Relaxed structures: Si3N4

The amount of Pt in Si3N4 was varied, by putting it in place of one Si atom (6-fold site) in cells of 56 and 14 atoms. In each cell the atoms and the lattice relaxed.

Si3N4 (Fd-3m), relaxed in r2SCAN+D3(BJ)-ATM (our DFT code):
{"group": "Fd-3m", "origin": 2, "cell": {"a": 7.714}, "sites": [["N", "32e", 0.0074, 0.0074, 0.7426], ["Si", "8a", 0.125, 0.125, 0.125], ["Si", "16d", 0, 0, 0.5]]}

Pt substituting for Si (6-fold site) in Si3N4 (Fd-3m), 4.17% Pt, relaxed in HSE06 (our DFT code):
{"group": "R-3m", "cell": {"a": 10.948, "c": 13.456}, "sites": [["N", "6c", 0, 0, 0.2556], ["N", "18h", 0.0005, 0.5002, 0.2575], ["N", "18h", 0.0822, 0.1643, 0.4058], ["N", "18h", 0.0883, 0.1767, 0.9196], ["N", "36i", 0.0111, 0.256, 0.7486], ["Pt", "3b", 0, 0, 0.5], ["Si", "6c", 0, 0, 0.1239], ["Si", "9d", 0, 0.5, 0.5], ["Si", "18f", 0, 0.2498, 0], ["Si", "18h", 0.0025, 0.5012, 0.875], ["Si", "18h", 0.0839, 0.1678, 0.6695]]}

Pt substituting for Si (6-fold site) in Si3N4 (Fd-3m), 4.17% Pt, relaxed in PBEsol (our DFT code):
{"group": "R-3m", "cell": {"a": 10.994, "c": 13.51}, "sites": [["N", "6c", 0, 0, 0.2557], ["N", "18h", 0.0005, 0.5002, 0.2575], ["N", "18h", 0.0822, 0.1644, 0.4058], ["N", "18h", 0.0883, 0.1767, 0.9196], ["N", "36i", 0.0111, 0.256, 0.7486], ["Pt", "3b", 0, 0, 0.5], ["Si", "6c", 0, 0, 0.124], ["Si", "9d", 0, 0.5, 0.5], ["Si", "18f", 0, 0.2498, 0], ["Si", "18h", 0.0025, 0.5013, 0.8749], ["Si", "18h", 0.0839, 0.1677, 0.6694]]}

Pt substituting for Si (6-fold site) in Si3N4 (Fd-3m), 4.17% Pt, relaxed in r2SCAN (our DFT code):
{"group": "R-3m", "cell": {"a": 10.979, "c": 13.492}, "sites": [["N", "6c", 0, 0, 0.2556], ["N", "18h", 0.0005, 0.5002, 0.2574], ["N", "18h", 0.0824, 0.1648, 0.4055], ["N", "18h", 0.0883, 0.1766, 0.9196], ["N", "36i", 0.0112, 0.256, 0.7487], ["Pt", "3b", 0, 0, 0.5], ["Si", "6c", 0, 0, 0.1239], ["Si", "9d", 0, 0.5, 0.5], ["Si", "18f", 0, 0.2498, 0], ["Si", "18h", 0.0026, 0.5013, 0.875], ["Si", "18h", 0.0839, 0.1678, 0.6695]]}

Pt substituting for Si (6-fold site) in Si3N4 (Fd-3m), 4.17% Pt, relaxed in r2SCAN+D3(BJ)-ATM (our DFT code):
{"group": "R-3m", "cell": {"a": 10.956, "c": 13.464}, "sites": [["N", "6c", 0, 0, 0.2555], ["N", "18h", 0.0005, 0.5002, 0.2574], ["N", "18h", 0.0825, 0.1649, 0.4054], ["N", "18h", 0.0883, 0.1766, 0.9196], ["N", "36i", 0.0111, 0.256, 0.7487], ["Pt", "3b", 0, 0, 0.5], ["Si", "6c", 0, 0, 0.1239], ["Si", "9d", 0, 0.5, 0.5], ["Si", "18f", 0, 0.2498, 0], ["Si", "18h", 0.0026, 0.5013, 0.875], ["Si", "18h", 0.0839, 0.1678, 0.6695]]}

Pt substituting for Si (6-fold site) in Si3N4 (Fd-3m), 16.7% Pt, relaxed in HSE06 (our DFT code):
{"group": "R-3m", "cell": {"a": 5.537, "c": 13.791}, "sites": [["N", "6c", 0, 0, 0.2552], ["N", "18h", 0.0107, 0.5054, 0.2591], ["Pt", "3b", 0, 0, 0.5], ["Si", "6c", 0, 0, 0.1235], ["Si", "9e", 0, 0.5, 0]]}

Pt substituting for Si (6-fold site) in Si3N4 (Fd-3m), 16.7% Pt, relaxed in PBEsol (our DFT code):
{"group": "R-3m", "cell": {"a": 5.56, "c": 13.838}, "sites": [["N", "6c", 0, 0, 0.2553], ["N", "18h", 0.0105, 0.5053, 0.2591], ["Pt", "3b", 0, 0, 0.5], ["Si", "6c", 0, 0, 0.1239], ["Si", "9e", 0, 0.5, 0]]}

Pt substituting for Si (6-fold site) in Si3N4 (Fd-3m), 16.7% Pt, relaxed in r2SCAN (our DFT code):
{"group": "R-3m", "cell": {"a": 5.557, "c": 13.834}, "sites": [["N", "6c", 0, 0, 0.2552], ["N", "18h", 0.01, 0.505, 0.2594], ["Pt", "3b", 0, 0, 0.5], ["Si", "6c", 0, 0, 0.1235], ["Si", "9e", 0, 0.5, 0]]}

Pt substituting for Si (6-fold site) in Si3N4 (Fd-3m), 16.7% Pt, relaxed in LDA (VASP):
{"group": "R-3m", "cell": {"a": 5.536, "c": 13.785}, "sites": [["N", "6c", 0, 0, 0.2552], ["N", "18h", 0.0104, 0.5052, 0.2592], ["Pt", "3b", 0, 0, 0.5], ["Si", "6c", 0, 0, 0.1238], ["Si", "9e", 0, 0.5, 0]]}

Pt substituting for Si (6-fold site) in Si3N4 (Fd-3m), 16.7% Pt, relaxed in r2SCAN+D3(BJ)-ATM (our DFT code):
{"group": "R-3m", "cell": {"a": 5.546, "c": 13.808}, "sites": [["N", "6c", 0, 0, 0.2551], ["N", "18h", 0.0098, 0.5049, 0.2594], ["Pt", "3b", 0, 0, 0.5], ["Si", "6c", 0, 0, 0.1235], ["Si", "9e", 0, 0.5, 0]]}
